PbGeSi2O8 (P3)

PbGeSi2O8 was built from SnGeSi2O8 (P3; itself made from SiO2 by substitution) by replacing Sn by Pb.

How was it computed?
We optimised the atoms and lattice with plane-wave r2SCAN in VASP, keeping the symmetry. We then ran the hybrid HSE06@PBE (GPAW) on the result. For comparison we relaxed it with PBE (VASP).

Computing times, on virtual CPUs of a shared server
Method | k-points | One run
r2SCAN (VASP) | 7×7×4 | not given
r2SCAN (GPAW) | 7×7×4 | 30 min on 8 CPUs
PBE (VASP) | 7×7×4 | not given
revTPSS (VASP) | 7×7×4 | not given
HSE06@PBE (GPAW) | 4×4×2 | 5 min on 4 CPUs
One run is the wall time to compute the 12-atom cell from scratch, at fixed geometry with those k-points, plus any analysis of its bands, orbitals and charges, which differs between methods.

A machine-learned potential finds that this structure, once disturbed, distorts and gains at least 30 meV per atom. Spin-orbit coupling is left out of the properties listed below, though the crystal holds Pb. In r2SCAN, the valence edge lies off the points of symmetry and was only roughly located, which at times puts the hole mass 10% or more off.

Where are the atoms?
The crystal is trigonal (P3). Its primitive cell in POSCAR format:
PbGeSi2O8
1.0
-2.6046 4.5113 0
-2.6046 -4.5113 0
0 0 9.2719
O Si Ge Pb
8 2 1 1
Direct
0.3473 0.0762 0.993
0.6976 0.979 0.5136
0.021 0.7185 0.5136
0.9238 0.2711 0.993
0.2815 0.3024 0.5136
0 0 0.7489
0.6667 0.3333 0.2253
0.7289 0.6527 0.993
0 0 0.5761
0.6667 0.3333 0.0528
0 0 0.9348
0.6667 0.3333 0.4422

What does the calculation predict?
Property | Method and value
Band gap (eV) | r2SCAN gives 2.44, HSE06@PBE gives 3.70, PBE gives 1.74
Formation energy (eV/atom) | r2SCAN gives −2.060, PBE gives −1.888
Volume per atom (Å³) | r2SCAN gives 18.16, PBE gives 18.77
Harmonic-mean electron mass (m_e) | r2SCAN gives 0.865, PBE gives 0.848
Harmonic-mean hole mass (m_e) | r2SCAN gives 3.03, PBE gives 3.16

In r2SCAN the gap is indirect; the valence edge is mainly O p; the conduction edge is mainly O p and Pb s.

What is known of its stability?
At 0 K, the machine-learned potential MACE-MPA-0 finds it unstable, with imaginary vibration at the zone centre (down to 87i cm⁻¹).